Computed properties of Ti2WRu4Co (C2/m)

Ti2WRu4Co was modelled from Nb2WRu4Co (C2/m; itself made from NbRu3 by substitution) by replacing Nb by Ti.

VASP relaxed the cell in r2SCAN, with PBE PAW potentials (Ti_sv, Co, Ru_pv, W_sv), a 450 eV cutoff, Gaussian smearing of 0.1 eV. That geometry also served for RPA@r2SCAN (VASP). A copy was also relaxed with PBEsol (Quantum ESPRESSO).

Computing times, on virtual CPUs of a shared Intel Xeon server
Method | k-points | One run
r2SCAN (VASP) | 9×9×10 | not given
PBEsol (Quantum ESPRESSO) | 9×9×10 | 7.6 min on 16 CPUs
RPA@r2SCAN (VASP) | n/a | not given
One run is the wall time to compute the 8-atom cell from scratch, at fixed geometry with those k-points, plus any analysis of its bands, orbitals and charges, which differs between methods. The RPA's time for a cell covers about twenty starts of its program, on the primitive cell and several k-meshes, which count as one run.

A machine-learned potential finds that this structure, once disturbed, distorts and gains at least 108 meV per atom. The properties listed below are for a state with no moment on Co. The RPA's numerical error is about 5 meV per atom in a crystal with a clear gap and 15 in one without, or at times three times that, so it doesn't resolve smaller differences. Its formation energies count from magnetic elements whose own energies can be 0.1 to 0.2 eV per atom off. The density of states is a broadened average over interpolated bands, and can be 20% or more from the value at the Fermi level itself.

The crystal is monoclinic (C2/m). Its primitive cell in extended XYZ format, in Å:
8
Lattice="3.4104 -4.0819 -0.0235 3.4104 4.0819 -0.0235 -3.4329 0 4.0588" pbc="T T T"
Co 0 0 0
Ti 1.705 -2.041 -0.012
Ti 1.705 2.041 -0.012
Ru -0.011 2.041 2.018
Ru 1.694 0 2.006
Ru 3.41 0 -0.024
Ru -0.011 -2.041 2.018
W -1.716 0 2.029

Formation energy (eV/atom): r2SCAN gives −0.107, PBEsol gives −0.113, RPA@r2SCAN gives −0.111
Volume per atom (Å³): r2SCAN gives 14.04, PBEsol gives 13.74
Density of states at E_F (states/eV per atom): r2SCAN gives 1.23, PBEsol gives 1.27

It has no band gap in r2SCAN.

At 0 K, the machine-learned potential PET-OMat-S finds it unstable, with imaginary vibration at the zone centre (down to 96i cm⁻¹).